Relaxed structures: Co2ZrGe2

In Co2ZrGe2, a fraction x of the Zr atoms was replaced by Nb. Every composition used one cell of 10 atoms with 2 of these sites, and the atoms and the lattice relaxed.

Co2ZrGe2 (Fmmm), relaxed in r2SCAN (our DFT code):
{"group": "Fmmm", "cell": {"a": 5.364, "b": 5.365, "c": 9.985}, "sites": [["Co", "8f", 0.25, 0.25, 0.25], ["Ge", "8i", 0, 0, 0.3779], ["Zr", "4a", 0, 0, 0]]}

Co2ZrGe2 (Fmmm), relaxed in PBEsol (our DFT code):
{"group": "Fmmm", "cell": {"a": 5.336, "b": 5.337, "c": 9.951}, "sites": [["Co", "8f", 0.25, 0.25, 0.25], ["Ge", "8i", 0, 0, 0.3784], ["Zr", "4a", 0, 0, 0]]}

Co2ZrGe2 (Fmmm), relaxed in SOGGA (VASP):
{"group": "Fmmm", "cell": {"a": 5.321, "b": 5.323, "c": 9.929}, "sites": [["Co", "8f", 0.25, 0.25, 0.25], ["Ge", "8i", 0, 0, 0.3786], ["Zr", "4a", 0, 0, 0]]}

Co2ZrGe2 (started in Fmmm), relaxed in HSE06 (our DFT code):
{"group": "I4/mmm", "cell": {"a": 3.786, "c": 9.913}, "sites": [["Co", "4d", 0, 0.5, 0.25], ["Ge", "4e", 0, 0, 0.3768], ["Zr", "2a", 0, 0, 0]]}

Co2ZrGe2 (Fmmm), relaxed in HISS+SOC (our DFT code):
{"group": "Fmmm", "cell": {"a": 5.345, "b": 5.346, "c": 9.801}, "sites": [["Co", "8f", 0.25, 0.25, 0.25], ["Ge", "8i", 0, 0, 0.3761], ["Zr", "4a", 0, 0, 0]]}

Co4ZrNbGe4 (Cmmm), relaxed in PBEsol (our DFT code):
{"group": "Cmmm", "cell": {"a": 5.26, "b": 10.007, "c": 5.261}, "sites": [["Co", "8m", 0.25, 0.25, 0.2477], ["Ge", "4i", 0, 0.3805, 0], ["Ge", "4j", 0, 0.1208, 0.5], ["Nb", "2a", 0, 0, 0], ["Zr", "2c", 0, 0.5, 0.5]]}

Co4ZrNbGe4 (Cmmm), relaxed in SOGGA (VASP):
{"group": "Cmmm", "cell": {"a": 5.243, "b": 9.987, "c": 5.245}, "sites": [["Co", "8m", 0.25, 0.25, 0.2477], ["Ge", "4i", 0, 0.3807, 0], ["Ge", "4j", 0, 0.1205, 0.5], ["Nb", "2a", 0, 0, 0], ["Zr", "2c", 0, 0.5, 0.5]]}

Co4ZrNbGe4 (Cmmm), relaxed in HSE06 (our DFT code):
{"group": "Cmmm", "cell": {"a": 5.264, "b": 9.99, "c": 5.266}, "sites": [["Co", "8m", 0.25, 0.25, 0.248], ["Ge", "4i", 0, 0.3789, 0], ["Ge", "4j", 0, 0.122, 0.5], ["Nb", "2a", 0, 0, 0], ["Zr", "2c", 0, 0.5, 0.5]]}

Co4ZrNbGe4 (Cmmm), relaxed in HISS+SOC (our DFT code):
{"group": "Cmmm", "cell": {"a": 5.253, "b": 9.878, "c": 5.254}, "sites": [["Co", "8m", 0.25, 0.25, 0.2482], ["Ge", "4i", 0, 0.3781, 0], ["Ge", "4j", 0, 0.1226, 0.5], ["Nb", "2a", 0, 0, 0], ["Zr", "2c", 0, 0.5, 0.5]]}

Co2NbGe2 (I4/mmm), relaxed in PBEsol (our DFT code):
{"group": "I4/mmm", "cell": {"a": 3.666, "c": 10.074}, "sites": [["Co", "4d", 0, 0.5, 0.25], ["Ge", "4e", 0, 0, 0.3814], ["Nb", "2a", 0, 0, 0]]}

Co2NbGe2 (I4/mmm), relaxed in SOGGA (VASP):
{"group": "I4/mmm", "cell": {"a": 3.653, "c": 10.057}, "sites": [["Co", "4d", 0, 0.5, 0.25], ["Ge", "4e", 0, 0, 0.3817], ["Nb", "2a", 0, 0, 0]]}

Co2NbGe2 (started in I4/mmm), relaxed in HSE06 (our DFT code):
{"group": "Fmmm", "cell": {"a": 5.181, "b": 5.182, "c": 10.057}, "sites": [["Co", "8f", 0.25, 0.25, 0.25], ["Ge", "8i", 0, 0, 0.38], ["Nb", "4a", 0, 0, 0]]}

Co2NbGe2 (started in I4/mmm), relaxed in HISS+SOC (our DFT code):
{"group": "Fmmm", "cell": {"a": 5.169, "b": 5.169, "c": 9.937}, "sites": [["Co", "8f", 0.25, 0.25, 0.25], ["Ge", "8i", 0, 0, 0.3793], ["Nb", "4a", 0, 0, 0]]}
